Relaxed structures: Hf2S3Se

One point defect at a time was put into Hf2S3Se: Se vacancy; S-on-Se antisite; Hf interstitial. The perfect cell has 24 atoms. Its lattice was held, and the atoms relaxed.

A neutral Se vacancy in Hf2S3Se (P3m1), 24-atom cell, spin-polarized, relaxed in PBE+D3(BJ) (VASP):
{"group": "P3m1", "cell": {"a": 7.264, "c": 11.819}, "sites": [["Hf", "1a", 0, 0, 0.3761], ["Hf", "1c", "2/3", "1/3", 0.8666], ["Hf", "3d", 0.0001, 0.5, 0.378], ["Hf", "3d", 0.1634, 0.3269, 0.8641], ["S", "1a", 0, 0, 0.7444], ["S", "1b", "1/3", "2/3", 0.4999], ["S", "1c", "2/3", "1/3", 0.256], ["S", "3d", 0.0033, 0.5016, 0.7482], ["S", "3d", 0.1672, 0.3344, 0.2552], ["S", "3d", 0.3323, 0.1662, 0.4993], ["Se", "3d", 0.3307, 0.1653, 0.0059]]}

A neutral S-on-Se antisite in Hf2S3Se (P3m1), 24-atom cell, relaxed in PBE+D3(BJ) (VASP):
{"group": "P3m1", "cell": {"a": 7.264, "c": 11.819}, "sites": [["Hf", "1a", 0, 0, 0.3771], ["Hf", "1c", "2/3", "1/3", 0.8667], ["Hf", "3d", 0.0001, 0.5, 0.3774], ["Hf", "3d", 0.1677, 0.3354, 0.8681], ["S", "1a", 0, 0, 0.7485], ["S", "1b", "1/3", "2/3", 0.4993], ["S", "1b", "1/3", "2/3", 0.9905], ["S", "1c", "2/3", "1/3", 0.2559], ["S", "3d", 0.1669, 0.3338, 0.2555], ["S", "3d", 0.3331, 0.1665, 0.499], ["S", "3d", 0.5005, 0.0009, 0.7475], ["Se", "3d", 0.3332, 0.1666, 0.0064]]}

A neutral Hf interstitial in Hf2S3Se (P3m1), 24-atom cell, relaxed in PBE+D3(BJ) (VASP):
{"group": "P3m1", "cell": {"a": 7.264, "c": 11.819}, "sites": [["Hf", "1a", 0, 0, 0.1235], ["Hf", "1a", 0, 0, 0.3908], ["Hf", "1c", "2/3", "1/3", 0.8574], ["Hf", "3d", 0.1682, 0.3363, 0.8656], ["Hf", "3d", 0.5038, 0.0077, 0.3791], ["S", "1a", 0, 0, 0.7486], ["S", "1b", "1/3", "2/3", 0.4943], ["S", "1c", "2/3", "1/3", 0.2528], ["S", "3d", 0.0036, 0.5018, 0.7432], ["S", "3d", 0.1643, 0.3286, 0.2531], ["S", "3d", 0.3382, 0.1691, 0.5043], ["Se", "1b", "1/3", "2/3", 0.007], ["Se", "3d", 0.3502, 0.1751, 0.0066]]}
